Relaxed structures: La8GeSe4S3

One point defect at a time was put into La8GeSe4S3: Se vacancy (site 1 of 2); La vacancy (next to 3 S and 3 Se); Ge interstitial. The perfect cell has 32 atoms. Its lattice was held, and the atoms relaxed.

La8GeSe4S3 (R-3m), relaxed in PBEsol:
{"group": "R-3m", "cell": {"a": 8.404, "c": 20.828}, "sites": [["Ge", "3a", 0, 0, 0], ["La", "6c", 0, 0, 0.2551], ["La", "18h", 0.0035, 0.5017, 0.2538], ["S", "9e", 0, 0.5, 0], ["Se", "3b", 0, 0, 0.5], ["Se", "9d", 0, 0.5, 0.5]]}

La8GeSe4S3 (R-3m), relaxed in r2SCAN+D3(BJ):
{"group": "R-3m", "cell": {"a": 8.485, "c": 21.029}, "sites": [["Ge", "3a", 0, 0, 0], ["La", "6c", 0, 0, 0.2554], ["La", "18h", 0.0018, 0.5009, 0.2544], ["S", "9e", 0, 0.5, 0], ["Se", "3b", 0, 0, 0.5], ["Se", "9d", 0, 0.5, 0.5]]}

A neutral Se vacancy (site 1 of 2) in La8GeSe4S3 (R-3m), 32-atom cell, relaxed in r2SCAN:
{"group": "R-3m", "cell": {"a": 8.528, "c": 42.284}, "sites": [["Ge", "6c", 0, 0, 0.2515], ["La", "6c", 0, 0, 0.1215], ["La", "6c", 0, 0, 0.3771], ["La", "18h", 0.0005, 0.5002, 0.1224], ["La", "18h", 0.0038, 0.5019, 0.6233], ["S", "18h", 0.0008, 0.5004, 0.2502], ["Se", "3b", 0, 0, 0.5], ["Se", "9d", 0, 0.5, 0.5], ["Se", "9e", 0, 0.5, 0]]}

A neutral Se vacancy (site 1 of 2) in La8GeSe4S3 (R-3m), 32-atom cell, relaxed in PBEsol:
{"group": "R-3m", "cell": {"a": 8.404, "c": 41.656}, "sites": [["Ge", "6c", 0, 0, 0.2481], ["La", "6c", 0, 0, 0.1229], ["La", "6c", 0, 0, 0.3781], ["La", "18h", 0.0027, 0.5014, 0.6227], ["La", "18h", 0.0056, 0.5028, 0.1237], ["S", "18h", 0.0002, 0.5001, 0.2497], ["Se", "3a", 0, 0, 0], ["Se", "9d", 0, 0.5, 0.5], ["Se", "9e", 0, 0.5, 0]]}

A neutral Se vacancy (site 1 of 2) in La8GeSe4S3 (R-3m), 32-atom cell, relaxed in r2SCAN+D3(BJ):
{"group": "R-3m", "cell": {"a": 8.485, "c": 42.057}, "sites": [["Ge", "6c", 0, 0, 0.2483], ["La", "6c", 0, 0, 0.1229], ["La", "6c", 0, 0, 0.3784], ["La", "18h", 0.0007, 0.5003, 0.6225], ["La", "18h", 0.0049, 0.5024, 0.1235], ["S", "18h", 0.0008, 0.5004, 0.7502], ["Se", "3a", 0, 0, 0], ["Se", "9d", 0, 0.5, 0.5], ["Se", "9e", 0, 0.5, 0]]}

A neutral La vacancy (next to 3 S and 3 Se) in La8GeSe4S3 (R-3m), 32-atom cell, relaxed in r2SCAN:
{"group": "R3m", "cell": {"a": 8.528, "c": 42.284}, "sites": [["Ge", "3a", 0, 0, 0.4996], ["Ge", "3a", 0, 0, 0.9995], ["La", "3a", 0, 0, 0.3715], ["La", "3a", 0, 0, 0.6277], ["La", "3a", 0, 0, 0.8752], ["La", "9b", 0.0021, 0.5011, 0.8719], ["La", "9b", 0.1669, 0.3338, 0.4599], ["La", "9b", 0.1677, 0.3354, 0.9603], ["La", "9b", 0.1677, 0.3354, 0.707], ["S", "9b", 0.0136, 0.5068, 0.5013], ["S", "9b", 0.1677, 0.3355, 0.3335], ["Se", "3a", 0, 0, 0.2493], ["Se", "3a", 0, 0, 0.7498], ["Se", "9b", 0.0042, 0.5021, 0.25], ["Se", "9b", 0.1695, 0.339, 0.0827]]}

A neutral La vacancy (next to 3 S and 3 Se) in La8GeSe4S3 (R-3m), 32-atom cell, relaxed in PBEsol:
{"group": "R3m", "cell": {"a": 8.404, "c": 41.656}, "sites": [["Ge", "3a", 0, 0, 0.0005], ["Ge", "3a", 0, 0, 0.5004], ["La", "3a", 0, 0, 0.1249], ["La", "3a", 0, 0, 0.3723], ["La", "3a", 0, 0, 0.6282], ["La", "9b", 0.0023, 0.5012, 0.8736], ["La", "9b", 0.0036, 0.5018, 0.3734], ["La", "9b", 0.1668, 0.3335, 0.9596], ["La", "9b", 0.1686, 0.3373, 0.4611], ["S", "9b", 0.0013, 0.5006, 0.9999], ["S", "9b", 0.1727, 0.3454, 0.8322], ["Se", "3a", 0, 0, 0.2502], ["Se", "3a", 0, 0, 0.7506], ["Se", "9b", 0.0035, 0.5018, 0.2504], ["Se", "9b", 0.1689, 0.3378, 0.0833]]}

A neutral La vacancy (next to 3 S and 3 Se) in La8GeSe4S3 (R-3m), 32-atom cell, relaxed in r2SCAN+D3(BJ):
{"group": "R3m", "cell": {"a": 8.485, "c": 42.057}, "sites": [["Ge", "3a", 0, 0, 0.0005], ["Ge", "3a", 0, 0, 0.5004], ["La", "3a", 0, 0, 0.1249], ["La", "3a", 0, 0, 0.3723], ["La", "3a", 0, 0, 0.6282], ["La", "9b", 0.0007, 0.5003, 0.8735], ["La", "9b", 0.0019, 0.501, 0.6263], ["La", "9b", 0.0022, 0.5011, 0.3731], ["La", "9b", 0.168, 0.3359, 0.4613], ["S", "9b", 0.0018, 0.5009, 0.9998], ["S", "9b", 0.1727, 0.3454, 0.8322], ["Se", "3a", 0, 0, 0.2502], ["Se", "3a", 0, 0, 0.7507], ["Se", "9b", 0.0039, 0.502, 0.2504], ["Se", "9b", 0.1687, 0.3375, 0.0834]]}

A neutral Ge interstitial in La8GeSe4S3 (R-3m), 32-atom cell, relaxed in r2SCAN:
33
Lattice="-8.5279 0 0 -4.264 -7.3854 0 4.264 -2.4618 14.0948" pbc="T T T"
Ge -4.326 -7.348 0.011
S -6.463 -3.657 0.009
S -2.181 -3.654 0.014
La -8.583 -4.917 1.605
La -4.33 -4.868 1.639
La -6.431 -1.198 1.626
La -2.219 -1.187 1.654
Se -8.582 -2.455 3.254
Se -2.198 -6.132 3.449
Se -6.448 -6.088 3.498
Se -4.361 -2.438 3.507
La -2.298 -3.729 5.326
La -8.582 -7.342 5.359
La -4.305 -7.316 5.353
La -6.475 -3.626 5.38
S -0.219 -2.445 6.281
S -4.348 -4.887 7.088
Ge -6.589 -8.502 7.16
S -1.998 -8.472 7.183
Ge -0.063 -5.043 7.156
La -6.436 -6.098 8.8
La -2.185 -6.099 8.779
La -4.303 -2.427 8.798
La -0.036 -2.423 8.91
Se -0.067 -7.335 10.64
Se -4.309 -7.33 10.656
Se -2.189 -3.674 10.667
Se 2.082 -3.662 10.699
La -6.458 -8.57 12.456
La -2.187 -8.563 12.466
La -4.317 -4.895 12.476
La -0.061 -4.902 12.498
S -4.321 -9.813 14.076

A neutral Ge interstitial in La8GeSe4S3 (R-3m), 32-atom cell, relaxed in PBEsol:
33
Lattice="-8.4039 0 0 -4.202 -7.278 0 4.202 -2.426 13.8854" pbc="T T T"
Ge -4.263 -7.234 0.013
S -6.357 -3.603 0.012
S -2.149 -3.597 0.021
La -8.451 -4.834 1.591
La -4.267 -4.783 1.623
La -6.332 -1.192 1.604
La -2.19 -1.172 1.647
Se -8.462 -2.411 3.269
Se -2.168 -6.06 3.366
Se -4.309 -2.393 3.436
Se -6.344 -5.995 3.459
La -8.48 -7.237 5.204
La -2.325 -3.718 5.176
La -4.207 -7.232 5.259
La -6.373 -3.541 5.289
S -0.328 -2.477 6.293
Ge -6.446 -8.368 7.004
S -1.998 -8.366 7.039
Ge -0.032 -4.941 7.011
S -4.292 -4.822 6.973
La -6.305 -5.981 8.707
La -2.173 -6.028 8.652
La -4.27 -2.402 8.674
La 0.003 -2.372 8.876
Se -4.243 -7.2 10.503
Se -0.056 -7.227 10.462
Se -2.165 -3.62 10.503
Se 2.082 -3.614 10.563
La -6.348 -8.431 12.259
La -2.16 -8.422 12.27
La -4.243 -4.838 12.295
La -0.054 -4.83 12.301
S -4.254 -9.667 13.869

A neutral Ge interstitial in La8GeSe4S3 (R-3m), 32-atom cell, relaxed in r2SCAN+D3(BJ):
33
Lattice="-8.485 0 0 -4.2425 -7.3482 0 4.2425 -2.4494 14.0191" pbc="T T T"
Ge -4.304 -7.311 0.013
S -6.425 -3.64 0.009
S -2.169 -3.635 0.017
La -8.536 -4.89 1.598
La -4.307 -4.842 1.631
La -6.397 -1.196 1.616
La -2.207 -1.18 1.651
Se -8.539 -2.44 3.259
Se -2.183 -6.107 3.419
Se -6.414 -6.05 3.484
Se -4.346 -2.426 3.486
La -8.543 -7.304 5.303
La -4.272 -7.273 5.315
La -2.307 -3.731 5.276
La -6.456 -3.591 5.354
S -0.282 -2.429 6.289
S -4.331 -4.861 7.047
Ge -6.533 -8.455 7.101
S -1.998 -8.438 7.128
Ge -0.05 -5.017 7.106
La -2.176 -6.075 8.729
La -6.391 -6.059 8.763
La -4.286 -2.419 8.751
La -0.024 -2.413 8.898
Se -4.284 -7.288 10.599
Se -0.062 -7.3 10.576
Se -2.181 -3.659 10.608
Se 2.085 -3.646 10.647
La -6.421 -8.526 12.387
La -2.174 -8.518 12.397
La -4.291 -4.875 12.413
La -0.057 -4.878 12.427
S -4.296 -9.765 14.001
